Relaxed structures: CaMnO3

In CaMnO3, every Mn atom was replaced by Ti or Ge. Each began in the structure of CaMnO3, and the atoms and the lattice relaxed within its symmetry.

CaMnO3 (Pnma), spin-polarized, not the ground state, relaxed in r2SCAN (VASP):
{"group": "Pnma", "cell": {"a": 5.292, "b": 7.446, "c": 5.256}, "sites": [["Ca", "4c", 0.039, 0.25, 0.9925], ["Mn", "4b", 0, 0, 0.5], ["O", "4c", 0.0124, 0.75, 0.5698], ["O", "8d", 0.2119, 0.5362, 0.211]]}

CaMnO3 (Pnma), spin-polarized, not the ground state, relaxed in PBE (GPAW):
{"group": "Pnma", "cell": {"a": 5.37, "b": 7.518, "c": 5.298}, "sites": [["Ca", "4c", 0.0448, 0.25, 0.9909], ["Mn", "4b", 0, 0, 0.5], ["O", "4c", 0.0165, 0.75, 0.5762], ["O", "8d", 0.209, 0.5396, 0.2076]]}

CaMnO3 (Pnma), spin-polarized, not the ground state, relaxed in revPBE (SIESTA):
{"group": "Pnma", "cell": {"a": 5.378, "b": 7.556, "c": 5.335}, "sites": [["Ca", "4c", 0.0399, 0.25, 0.9925], ["Mn", "4b", 0, 0, 0.5], ["O", "4c", 0.0152, 0.75, 0.5734], ["O", "8d", 0.2103, 0.5382, 0.2092]]}

CaTiO3 (Pnma), relaxed in PBE (GPAW):
{"group": "Pnma", "cell": {"a": 5.505, "b": 7.692, "c": 5.406}, "sites": [["Ca", "4c", 0.0427, 0.25, 0.9911], ["O", "4c", 0.0198, 0.75, 0.5778], ["O", "8d", 0.2098, 0.5409, 0.2092], ["Ti", "4b", 0, 0, 0.5]]}

CaTiO3 (Pnma), relaxed in revPBE (SIESTA):
{"group": "Pnma", "cell": {"a": 5.522, "b": 7.735, "c": 5.445}, "sites": [["Ca", "4c", 0.0378, 0.25, 0.9923], ["O", "4c", 0.0178, 0.75, 0.5739], ["O", "8d", 0.2116, 0.5388, 0.2114], ["Ti", "4b", 0, 0, 0.5]]}

CaGeO3 (Pnma), relaxed in r2SCAN (VASP) (doubtful):
{"group": "Pnma", "cell": {"a": 5.294, "b": 7.467, "c": 5.274}, "sites": [["Ca", "4c", 0.0341, 0.25, 0.9933], ["Ge", "4b", 0, 0, 0.5], ["O", "4c", 0.0111, 0.75, 0.5662], ["O", "8d", 0.2149, 0.5344, 0.2142]]}

CaGeO3 (Pnma), relaxed in PBE (GPAW):
{"group": "Pnma", "cell": {"a": 5.378, "b": 7.554, "c": 5.33}, "sites": [["Ca", "4c", 0.041, 0.25, 0.9914], ["Ge", "4b", 0, 0, 0.5], ["O", "4c", 0.0163, 0.75, 0.5746], ["O", "8d", 0.2114, 0.5388, 0.2098]]}

CaGeO3 (Pnma), relaxed in revPBE (SIESTA):
{"group": "Pnma", "cell": {"a": 5.444, "b": 7.647, "c": 5.403}, "sites": [["Ca", "4c", 0.041, 0.25, 0.9915], ["Ge", "4b", 0, 0, 0.5], ["O", "4c", 0.0189, 0.75, 0.5779], ["O", "8d", 0.2102, 0.5407, 0.208]]}

CaTiO3 (Pnma), held on the lattice of CaMnO3, relaxed in r2SCAN (VASP):
{"group": "Pnma", "cell": {"a": 5.293, "b": 7.446, "c": 5.256}, "sites": [["Ca", "4c", 0.0429, 0.25, 0.9918], ["O", "4c", 0.0173, 0.75, 0.5805], ["O", "8d", 0.2065, 0.5418, 0.2059], ["Ti", "4b", 0, 0, 0.5]]}

CaTiO3 (Pnma), held on the lattice of CaMnO3, relaxed in PBE (GPAW):
{"group": "Pnma", "cell": {"a": 5.37, "b": 7.518, "c": 5.298}, "sites": [["Ca", "4c", 0.0444, 0.25, 0.9911], ["O", "4c", 0.0196, 0.75, 0.5825], ["O", "8d", 0.2065, 0.5429, 0.2057], ["Ti", "4b", 0, 0, 0.5]]}

CaTiO3 (Pnma), held on the lattice of CaMnO3, relaxed in revPBE (SIESTA):
{"group": "Pnma", "cell": {"a": 5.378, "b": 7.556, "c": 5.335}, "sites": [["Ca", "4c", 0.0396, 0.25, 0.9925], ["O", "4c", 0.0174, 0.75, 0.5787], ["O", "8d", 0.2081, 0.541, 0.2077], ["Ti", "4b", 0, 0, 0.5]]}
